BaAgNiAl5 (Imm2)

BaAgNiAl5 was derived from BaPtNiAl5 (Imm2) by replacing Pt by Ag.

Method
r2SCAN: meta-GGA DFT (VASP), gave the structure
PET-OMat-S: machine-learned potential, relaxed for itself
BEEF-vdW: plane-wave DFT (VASP), relaxed for itself

Computing times, on virtual CPUs of a shared Intel Xeon server
Method | k-points | One run
r2SCAN (VASP) | 11×11×11 | not given
BEEF-vdW (VASP) | 11×11×11 | not given
PET-OMat-S | n/a | under 1 s on 1 CPU
PBEsol+DMFT (w2dynamics) | 10×10×10 | 8.8 min on 8 CPUs
One run is the wall time to compute the 8-atom cell from scratch, at fixed geometry with those k-points, plus any analysis of its bands, orbitals and charges, which differs between methods. DMFT's k-points and times are for primitive cells, which can have fewer atoms, and one run covers its bands and all the iterations of its loop.

The properties listed below are for a state with no moment on Ni. BEEF-vdW is a GGA with nonlocal correlation for dispersion forces, fitted with surface chemistry in mind. The density of states is a broadened average over interpolated bands, and can be 20% or more from the value at the Fermi level itself.

Structure
The crystal is orthorhombic (Imm2). Its primitive cell in fractional coordinates:
a, b, c = 6.616, 6.616, 6.616 Å; α, β, γ = 143.43°, 112.44°, 79.35°
Al 0.4899 0.9899 0.5
Al 0.5121 0.3368 0.1753
Al 0.1615 0.3368 0.8247
Al 0.8551 0.6563 0.1988
Al 0.4575 0.6563 0.8012
Ni 0.2669 0.7669 0.5
Ba 0.0002 0.0002 0
Ag 0.7348 0.2348 0.5

Stability
At 0 K, PET-OMat-S finds no imaginary vibration in a supercell of 64 atoms.

Properties
Property | Method and value
Formation energy (eV/atom) | r2SCAN gives −0.332, PET-OMat-S gives −0.307, BEEF-vdW gives −0.283
Volume per atom (Å³) | r2SCAN gives 19.44, PET-OMat-S gives 19.73, BEEF-vdW gives 19.77
Bulk modulus (GPa) | PET-OMat-S gives 65
Density of states at E_F (states/eV per atom) | r2SCAN gives 0.29, BEEF-vdW gives 0.31

It has no band gap in r2SCAN. Dynamical mean-field theory (PBEsol+DMFT in w2dynamics; U = 8.5 eV and J = 0.93 eV on Ni d) describes the paramagnet at 600 K. Such results depend on U and J. The paramagnet is a Fermi liquid. It has a mass enhancement of 1.0 and no large unscreened d moment.